Relaxed structures from a DFT study of Br on O's site in HfZrO4 (Cmmm)

They can include metastable forms and reference structures, such as a clean host or a free molecule. Learned potentials proposed many of the starting structures, and made any amorphous part.

A periodic cell (BrHf12O47Zr12, charge -1), relaxed in HSE06:
72
Lattice="6.855 -6.8707 0 -6.855 -6.8707 0 0 0 -9.7154" pbc="T T T"
Hf -3.434 -10.269 -9.713
Hf -0.037 -6.888 -9.713
O 4.515 -6.864 -9.711
Hf 6.425 -6.928 -9.708
Br -4.82 -6.549 -9.702
Hf -3.42 -3.487 -9.713
O -0.207 -12.406 -8.112
Zr -0.016 -10.33 -8.097
O -3.346 -8.959 -8.071
O 3.376 -8.977 -8.118
O 0.045 -8.216 -8.089
O 0.034 -5.519 -8.101
O 3.388 -4.749 -8.107
Zr -0.008 -3.425 -8.092
O -0.126 -1.324 -8.115
Zr 3.267 -6.868 -8.05
O -3.244 -4.749 -8.037
Zr -3.097 -6.887 -7.831
O -4.823 -6.836 -6.675
O 1.342 -10.369 -6.506
Hf -3.421 -10.305 -6.471
O -1.331 -10.26 -6.457
Hf 3.441 -10.291 -6.473
Hf 0.037 -6.859 -6.472
O 4.734 -6.879 -6.536
Hf -6.81 -6.85 -6.476
O -1.317 -3.422 -6.453
O 1.345 -3.379 -6.504
O 2.12 -6.852 -6.403
O -1.915 -6.852 -6.151
Zr 0.024 -10.288 -4.858
O -3.502 -8.982 -4.858
O 3.451 -8.959 -4.855
O 0.144 -8.221 -4.861
Zr -3.565 -6.861 -4.908
Zr 3.578 -6.867 -4.861
O 0.131 -5.495 -4.857
O 3.461 -4.758 -4.855
O -3.483 -4.737 -4.858
Zr 0.026 -3.418 -4.857
O -0.069 -12.392 -4.848
O -0.042 -1.318 -4.849
O -1.949 -6.877 -3.456
O -1.333 -10.263 -3.259
Hf 0.068 -6.859 -3.283
O 2.125 -6.855 -3.304
O -1.32 -3.42 -3.261
O 1.341 -10.36 -3.206
Hf -3.423 -10.303 -3.244
Hf -6.797 -6.852 -3.224
O 4.748 -6.879 -3.183
Hf -3.416 -3.423 -3.241
O 1.344 -3.388 -3.206
O -4.777 -6.852 -3.054
Zr -3.091 -6.887 -1.851
Zr 3.29 -6.869 -1.663
O -3.251 -4.753 -1.673
O -0.192 -12.406 -1.601
Zr -0.023 -10.325 -1.621
O -3.352 -8.957 -1.64
O 3.382 -8.979 -1.597
O 0.008 -8.198 -1.645
O -0.005 -5.536 -1.635
O 3.393 -4.748 -1.609
Zr -0.015 -3.431 -1.624
O -0.117 -1.326 -1.595
O 1.337 -10.36 -0.005
O -1.345 -10.268 -0.001
O -2.055 -6.893 -0.034
O 2.02 -6.854 -0.01
O -1.334 -3.407 0
O 1.337 -3.37 -0.005

A periodic cell (BrHf12O47Zr12, charge +1), relaxed in DD-RSH-CAM:
72
Lattice="6.855 -6.8707 0 -6.855 -6.8707 0 0 0 -9.7154" pbc="T T T"
O 1.32 -10.311 -9.714
O 2.037 -6.854 -9.714
Br -4.848 -6.414 -9.714
O -0.186 -12.424 -8.108
Zr -0.035 -10.332 -8.095
O 3.391 -8.966 -8.109
O -3.357 -8.941 -8.087
O -0.058 -8.185 -8.07
O -0.055 -5.556 -8.085
O 3.401 -4.749 -8.098
Zr -0.02 -3.449 -8.089
O -0.082 -1.323 -8.11
Zr 3.316 -6.863 -8.049
O -3.231 -4.75 -8.048
Zr -3.066 -6.896 -7.936
O -4.698 -6.848 -6.559
Hf -3.422 -10.302 -6.465
O 1.334 -10.341 -6.513
Hf -6.831 -6.853 -6.504
O 4.755 -6.881 -6.498
Hf -3.412 -3.421 -6.477
O 1.338 -3.418 -6.508
O -1.327 -10.29 -6.447
Hf 0.066 -6.863 -6.438
O 2.106 -6.855 -6.435
O -1.31 -3.395 -6.444
O -2.024 -6.872 -6.294
O 0.044 -12.425 -4.857
Zr 0.036 -10.306 -4.857
O -3.494 -8.965 -4.857
O 3.433 -8.959 -4.857
O 0.088 -8.207 -4.857
Zr 3.526 -6.873 -4.857
Zr -3.579 -6.847 -4.856
O 0.066 -5.519 -4.857
O -3.468 -4.75 -4.857
O 3.442 -4.755 -4.857
Zr 0.034 -3.402 -4.857
O 0.064 -1.291 -4.857
O -2.024 -6.875 -3.419
O -1.327 -10.29 -3.267
Hf 0.065 -6.863 -3.276
O 2.106 -6.855 -3.28
O -1.31 -3.394 -3.269
Hf -3.422 -10.301 -3.248
O 1.333 -10.341 -3.202
Hf -6.831 -6.853 -3.211
O 4.754 -6.88 -3.216
O -4.7 -6.847 -3.155
Hf -3.412 -3.421 -3.237
O 1.338 -3.418 -3.206
Zr -3.068 -6.894 -1.779
Zr 3.315 -6.863 -1.665
O -3.231 -4.75 -1.666
O -0.186 -12.424 -1.606
Zr -0.034 -10.332 -1.619
O 3.391 -8.966 -1.605
O -3.358 -8.94 -1.627
O -0.055 -8.186 -1.644
O -0.054 -5.557 -1.63
O 3.401 -4.748 -1.616
Zr -0.019 -3.449 -1.626
O -0.083 -1.324 -1.605
O -1.348 -10.287 0
Hf 6.431 -6.971 0
O -2.053 -6.892 0
Hf 0.023 -6.901 0
O 4.529 -6.867 0.001
Hf -3.421 -3.453 0.001
O -1.33 -3.369 0.001
O 1.322 -3.42 0.001
Hf 3.412 -3.421 0

A periodic cell (BrHf12O47Zr12, net moment 1 μB), relaxed in DD-RSH-CAM:
72
Lattice="6.855 -6.8707 0 -6.855 -6.8707 0 0 0 -9.7154" pbc="T T T"
Hf 6.417 -6.953 -9.712
O 4.516 -6.873 -9.714
O -0.195 -12.425 -8.114
Zr -0.018 -10.342 -8.097
O -3.353 -8.971 -8.078
O 3.385 -8.983 -8.117
O 0.009 -8.209 -8.082
Zr 3.283 -6.878 -8.056
O 0.009 -5.549 -8.095
O 3.392 -4.762 -8.107
Zr -0.007 -3.447 -8.093
O -0.11 -1.334 -8.118
O -3.252 -4.756 -8.045
Zr -3.116 -6.904 -7.878
O -4.783 -6.851 -6.613
O 1.337 -10.361 -6.507
O -1.322 -10.294 -6.458
Hf -6.826 -6.864 -6.491
Hf 0.063 -6.872 -6.457
O 4.742 -6.89 -6.522
Hf 3.437 -3.452 -6.472
Hf -3.41 -3.429 -6.477
O -1.308 -3.421 -6.456
O 1.341 -3.41 -6.504
O 2.12 -6.865 -6.417
O -1.947 -6.859 -6.265
O -0.016 -12.424 -4.853
Zr 0.029 -10.31 -4.859
O -3.48 -8.993 -4.865
O 3.45 -8.971 -4.858
O 0.11 -8.224 -4.861
Zr -3.54 -6.869 -4.897
Zr 3.559 -6.881 -4.859
O 0.101 -5.52 -4.856
O 3.457 -4.77 -4.857
O -3.464 -4.749 -4.862
Zr 0.028 -3.424 -4.859
O 0.006 -1.314 -4.854
O -1.975 -6.885 -3.414
O -1.324 -10.29 -3.263
Hf 0.071 -6.873 -3.279
O 2.12 -6.87 -3.295
O -1.309 -3.422 -3.265
O 1.337 -10.361 -3.209
Hf -6.799 -6.866 -3.216
O 4.752 -6.891 -3.2
Hf -3.41 -3.434 -3.244
O 1.341 -3.409 -3.212
Hf 3.436 -3.443 -3.248
O -4.732 -6.868 -3.111
Zr -3.083 -6.9 -1.815
Zr 3.304 -6.878 -1.669
O -3.244 -4.761 -1.672
O -0.19 -12.426 -1.607
Zr -0.023 -10.339 -1.622
O -3.348 -8.965 -1.637
O 3.391 -8.986 -1.604
O -0.014 -8.204 -1.644
O -0.017 -5.555 -1.634
O 3.398 -4.759 -1.616
Zr -0.012 -3.45 -1.626
O -0.107 -1.334 -1.598
O 1.329 -10.35 -0.005
Hf -3.434 -10.292 -0.002
O -1.34 -10.289 0
O -2.055 -6.903 -0.016
Hf -0.012 -6.904 -0.001
O 2.029 -6.869 -0.01
Br -4.843 -6.5 -0.005
Hf -3.418 -3.481 0
O -1.325 -3.41 0
O 1.331 -3.401 -0.005

A periodic cell (BrHf12O47Zr12, charge -1), relaxed in DD-RSH-CAM:
72
Lattice="6.855 -6.8707 0 -6.855 -6.8707 0 0 0 -9.7154" pbc="T T T"
Hf -3.432 -10.267 -9.713
O 4.51 -6.857 -9.709
Hf 6.417 -6.923 -9.705
Br -4.833 -6.55 -9.694
Hf -3.419 -3.488 -9.712
O -0.214 -12.406 -8.109
Zr -0.015 -10.33 -8.097
O -3.347 -8.968 -8.066
O 3.38 -8.977 -8.121
O 0.047 -8.215 -8.096
Zr 3.261 -6.868 -8.055
O 0.045 -5.519 -8.106
O 3.383 -4.747 -8.109
Zr -0.006 -3.426 -8.092
O -0.141 -1.323 -8.117
O -3.258 -4.74 -8.031
Zr -3.14 -6.889 -7.804
O -4.858 -6.831 -6.647
O 1.336 -10.358 -6.503
Hf -3.421 -10.307 -6.47
O -1.323 -10.271 -6.457
Hf 3.441 -10.286 -6.473
Hf -6.833 -6.851 -6.473
Hf 0.051 -6.859 -6.483
O 4.719 -6.875 -6.533
O -1.31 -3.42 -6.455
O 1.34 -3.378 -6.501
O 2.128 -6.857 -6.405
O -1.88 -6.833 -6.16
Zr 0.023 -10.29 -4.858
O -3.484 -8.989 -4.858
O 3.456 -8.959 -4.852
O 0.141 -8.221 -4.862
Zr -3.519 -6.864 -4.939
Zr 3.572 -6.869 -4.858
O 0.141 -5.496 -4.857
O 3.458 -4.758 -4.854
O -3.475 -4.73 -4.862
Zr 0.023 -3.419 -4.857
O -0.061 -12.399 -4.842
O -0.046 -1.314 -4.843
O -1.943 -6.871 -3.419
O -1.326 -10.272 -3.257
Hf 0.079 -6.859 -3.291
O 2.132 -6.86 -3.297
O -1.313 -3.423 -3.259
O 1.336 -10.355 -3.209
Hf -3.422 -10.306 -3.245
Hf -6.797 -6.854 -3.216
O 4.743 -6.875 -3.185
Hf -3.415 -3.426 -3.242
O 1.34 -3.384 -3.21
O -4.778 -6.861 -3.073
Zr -3.103 -6.891 -1.857
Zr 3.292 -6.87 -1.66
O -3.265 -4.75 -1.675
O -0.191 -12.408 -1.601
Zr -0.019 -10.322 -1.622
O -3.351 -8.962 -1.644
O 3.39 -8.983 -1.597
O 0.017 -8.199 -1.65
O 0.014 -5.534 -1.64
O 3.393 -4.745 -1.608
Zr -0.011 -3.434 -1.625
O -0.128 -1.323 -1.589
O -2.054 -6.889 -0.056
O 1.332 -10.357 -0.004
O -1.338 -10.27 -0.002
Hf -0.051 -6.887 -0.006
O 2.021 -6.859 -0.014
O -1.327 -3.42 -0.001
O 1.333 -3.367 -0.004
